Ti2Mo2Se5Te3 (P3m1)

This crystal was derived from W2Mo2Se5Te3 (P3m1; itself made from WSe2 by substitution) by replacing W by Ti.

Method
r2SCAN+rVV10: meta-GGA DFT (our DFT code), gave the structure
rVV10: plane-wave DFT (our DFT code), relaxed for itself
revTPSS: meta-GGA DFT (VASP), at the r2SCAN+rVV10 geometry
mTASK: meta-GGA DFT (VASP), at the r2SCAN+rVV10 geometry

Computing times, on virtual CPUs of a shared AMD EPYC server
Method | k-points | One run
r2SCAN+rVV10 (our DFT code) | 11×11×1 | 76 s on 1 CPU
r2SCAN+rVV10 (VASP) | 11×11×1 | not given
rVV10 (our DFT code) | 11×11×1 | 43 s on 1 CPU
revTPSS (VASP) | 11×11×1 | not given
mTASK (VASP) | 11×11×1 | not given
HSE06 (our DFT code) | 10×10×1 | 82 s on 6 CPUs
N12-SX (VASP) | 6×6×1 | not given
One run is the wall time to compute the 12-atom cell from scratch, at fixed geometry with those k-points, plus any analysis of its bands, orbitals and charges, which differs between methods.

Spin-orbit coupling is left out of the properties listed below, though the crystal holds Te. mTASK is a more strongly nonlocal form of the meta-GGA TASK, made for the gaps of low-dimensional materials. The density of states is a broadened average over interpolated bands, and can be 20% or more from the value at the Fermi level itself.

Structure
The crystal is trigonal (P3m1). Its primitive cell in extended XYZ format, in Å:
12
Lattice="3.4779 0 0 -1.739 3.012 0 0 0 26.7769" pbc="T T T"
Se 0 0 4.989
Se 1.739 1.004 8.18
Se 0 0 1.783
Se 1.739 1.004 25.362
Se 0 0 14.959
Mo 1.739 1.004 3.386
Mo 1.739 1.004 16.539
Te 1.739 1.004 11.61
Te 0 0 18.374
Te 1.739 1.004 21.937
Ti 0 0 9.694
Ti 0 0 23.849

Properties
Band gap (eV): r2SCAN+rVV10 gives 0.00, rVV10 gives 0.00, revTPSS gives 0.00, mTASK gives 0.13
Formation energy (eV/atom): r2SCAN+rVV10 gives −0.759, rVV10 gives −0.589
Volume per atom (Å³): r2SCAN+rVV10 gives 23.38, rVV10 gives 24.05
Density of states within 0.4 eV of E_F (states/eV per atom): r2SCAN+rVV10 gives 0.31, rVV10 gives 0.43, revTPSS gives 0.39

It has no band gap in r2SCAN+rVV10, and the states at the Fermi level are mainly Ti d.